Relaxed structures: VCrCl4I2

In VCrCl4I2, every Cr atom was replaced by Al, Mn or Ni. Each began in the structure of VCrCl4I2, and the atoms and the lattice relaxed within its symmetry.

AlVCl4I2 (C2/m), spin-polarized, relaxed in rVV10:
{"group": "C2/m", "cell": {"a": 6.855, "b": 10.762, "c": 6.204, "beta": 91.04}, "sites": [["Al", "2a", 0, 0, 0], ["Cl", "8j", 0.1224, 0.1494, 0.2405], ["I", "4i", 0.1648, 0.5, 0.2539], ["V", "2c", 0, 0, 0.5]]}

MnVCl4I2 (C2/m), spin-polarized, relaxed in rVV10:
{"group": "C2/m", "cell": {"a": 6.837, "b": 10.738, "c": 5.985, "beta": 91.1}, "sites": [["Cl", "8j", 0.1267, 0.1535, 0.7496], ["I", "4i", 0.1594, 0.5, 0.7381], ["Mn", "2a", 0, 0, 0], ["V", "2c", 0, 0, 0.5]]}

VNiCl4I2 (C2/m), spin-polarized, relaxed in rVV10:
{"group": "C2/m", "cell": {"a": 6.726, "b": 10.661, "c": 5.955, "beta": 92.92}, "sites": [["Cl", "8j", 0.1282, 0.1527, 0.7551], ["I", "4i", 0.1585, 0.5, 0.7331], ["Ni", "2a", 0, 0, 0], ["V", "2c", 0, 0, 0.5]]}

AlVCl4I2 (C2/m), held on the lattice of VCrCl4I2, spin-polarized, relaxed in r2SCAN+rVV10:
{"group": "C2/m", "cell": {"a": 6.862, "b": 10.898, "c": 6.071, "beta": 90.96}, "sites": [["Al", "2a", 0, 0, 0], ["Cl", "8j", 0.1218, 0.1466, 0.7628], ["I", "4i", 0.1694, 0.5, 0.7412], ["V", "2c", 0, 0, 0.5]]}

AlVCl4I2 (C2/m), held on the lattice of VCrCl4I2, spin-polarized, relaxed in rVV10:
{"group": "C2/m", "cell": {"a": 6.842, "b": 10.757, "c": 6.086, "beta": 90.98}, "sites": [["Al", "2a", 0, 0, 0], ["Cl", "8j", 0.1239, 0.1507, 0.762], ["I", "4i", 0.1644, 0.5, 0.7408], ["V", "2c", 0, 0, 0.5]]}
